Crystal record: PbPt3S4 (Pmmm)

PbPt3S4 was derived from SnPt3S4 (Pmmm; itself made from PtS by substitution) by replacing Sn by Pb.

LDA: plane-wave DFT (VASP), gave the structure
PET-OMAD-S: machine-learned potential, relaxed for itself

Computing times, on virtual CPUs of a shared server
Method | k-points | One run
LDA (VASP) | 11×11×3 | 2.4 min on 2 CPUs
MS2 (VASP) | 11×11×3 | 4 min on 4 CPUs
PET-OMAD-S | n/a | under 1 s on 1 CPU
One run is the wall time to compute the 8-atom cell from scratch, at fixed geometry with those k-points, plus any analysis of its bands, orbitals and charges, which differs between methods.

A machine-learned potential finds that this structure, once disturbed, distorts and gains at least 51 meV per atom. The density of states is a broadened average over interpolated bands, and can be 20% or more from the value at the Fermi level itself. The formation energy's elemental references include the S8 molecule.

The crystal is orthorhombic (Pmmm). Its primitive cell in extended XYZ format, in Å:
8
Lattice="3.5553 0 0 0 3.4395 0 0 0 13.3575" pbc="T T T"
S 0 0 1.485
S 0 0 11.872
S 0 0 8.864
S 0 0 4.494
Pb 1.778 0 6.679
Pt 1.778 0 0
Pt 0 1.72 10.362
Pt 0 1.72 2.995

At 0 K, PET-OMAD-S finds it unstable, with imaginary vibration at the zone centre (down to 46i cm⁻¹).

Property | LDA | PET-OMAD-S
Formation energy (eV/atom) | −0.392 | −0.342
Volume per atom (Å³) | 20.42 | 20.95
Bulk modulus (GPa) | n/a | 84
Density of states at E_F (states/eV per atom) | 0.41 | n/a

It has no band gap in LDA, and the states at the Fermi level are mainly Pt d and S p. The tight-binding model GFN1-xTB has no result, as it relaxes the parent to another structure.